Mg2Sc3AlO8 (R-3m)

Mg2Sc3AlO8 was built from Zn2Ga3AlO8 (R-3m; itself made from ZnGa2O4 by substitution) by replacing Ga by Sc, then replacing Zn by Mg.

How was it computed?
We optimised the atoms and lattice with plane-wave r2SCAN in VASP, keeping the symmetry. For comparison we relaxed it with PBEsol (VASP) and the machine-learned potential SevenNet-l3i5.

Computing times, on virtual CPUs of a shared Intel Xeon server
Method | k-points | One run
r2SCAN (VASP) | 7×7×7 | 3.6 min on 8 CPUs
PBEsol (VASP) | 7×7×7 | 3 min on 2 CPUs
LAK (VASP) | 7×7×7 | 22 min on 2 CPUs
SevenNet-l3i5 | n/a | 1.3 s on 1 CPU
One run is the wall time to compute the 14-atom cell from scratch, at fixed geometry with those k-points, plus any analysis of its bands, orbitals and charges, which differs between methods.

Where are the atoms?
data_Mg2Sc3AlO8
_symmetry_space_group_name_H-M 'R-3m'
_symmetry_Int_Tables_number 166
_cell_length_a 6.126
_cell_length_b 6.126
_cell_length_c 14.68
_cell_angle_alpha 90
_cell_angle_beta 90
_cell_angle_gamma 120
loop_
_atom_site_label
_atom_site_fract_x
_atom_site_fract_y
_atom_site_fract_z
O1 0.1496 0.2991 0.0798
O2 0 0 0.241
Al1 0 0 0
Mg1 0 0 0.3737
Sc1 0 0.5 0.5

Mg has 4 O at 1.95 to 2.03 Å; Sc has 6 O at 2.08 to 2.11 Å; Al has 6 O at 1.97 Å.

What does the calculation predict?
Property | r2SCAN | PBEsol | SevenNet-l3i5
Band gap (eV) | 4.78 | 4.19 | n/a
Formation energy (eV/atom) | −3.488 | −3.272 | −3.166
Volume per atom (Å³) | 11.36 | 11.30 | 11.63
Bulk modulus (GPa) | n/a | n/a | 144
Harmonic-mean electron mass (m_e) | 1.053 | 1.001 | n/a

In r2SCAN the gap is direct; the valence edge is mainly O p; the conduction edge is mainly Sc d.

What is known of its stability?
At 0 K, SevenNet-l3i5 finds no imaginary vibration at the zone centre.